Relaxed structures: Bi2O2Te

Films of Bi2O2Te with (100) faces were cut to different thicknesses. Each has the bulk's composition, and bare surfaces. The in-plane lattice was held at the bulk's, and all atoms relaxed.

The (100) surface of Bi2O2Te (I4/mmm), 3.9 Å film, relaxed in LDA (VASP):
10
Lattice="3.9417 0 0 0 12.5173 0 0 0 14.9709" pbc="T T F"
O 0 3.146 6.516
O 0 9.371 6.516
Bi 1.971 1.916 6.743
Bi 1.971 10.601 6.743
Te 1.971 6.259 6.758
Te 0 0 8.213
Bi 0 4.343 8.227
Bi 0 8.175 8.227
O 1.971 3.112 8.455
O 1.971 9.405 8.455

The (100) surface of Bi2O2Te (I4/mmm), 5.9 Å film, relaxed in LDA (VASP):
15
Lattice="3.9417 0 0 0 12.5173 0 0 0 16.9418" pbc="T T F"
O 0 3.037 6.472
O 0 9.48 6.472
Bi 1.971 2.046 6.606
Te 1.971 6.259 6.565
Bi 1.971 10.471 6.606
Te 0 0 8.471
O 1.971 3.041 8.471
Bi 0 4.558 8.471
Bi 0 7.96 8.471
O 1.971 9.476 8.471
Bi 1.971 2.046 10.336
Bi 1.971 10.471 10.336
Te 1.971 6.259 10.377
O 0 3.037 10.47
O 0 9.48 10.47

The (100) surface of Bi2O2Te (I4/mmm), 7.9 Å film, relaxed in LDA (VASP):
20
Lattice="3.9417 0 0 0 12.5173 0 0 0 18.9127" pbc="T T F"
O 0 3.176 6.504
O 0 9.341 6.504
Bi 1.971 2.053 6.626
Bi 1.971 10.464 6.626
Te 1.971 6.259 6.658
Te 0 0 8.079
Bi 0 4.442 8.282
Bi 0 8.076 8.282
O 1.971 3.09 8.436
O 1.971 9.427 8.436
O 0 3.168 10.477
O 0 9.349 10.477
Bi 1.971 1.817 10.631
Bi 1.971 10.7 10.631
Te 1.971 6.259 10.834
Te 0 0 12.254
Bi 0 4.205 12.287
Bi 0 8.312 12.287
O 1.971 3.083 12.408
O 1.971 9.435 12.408
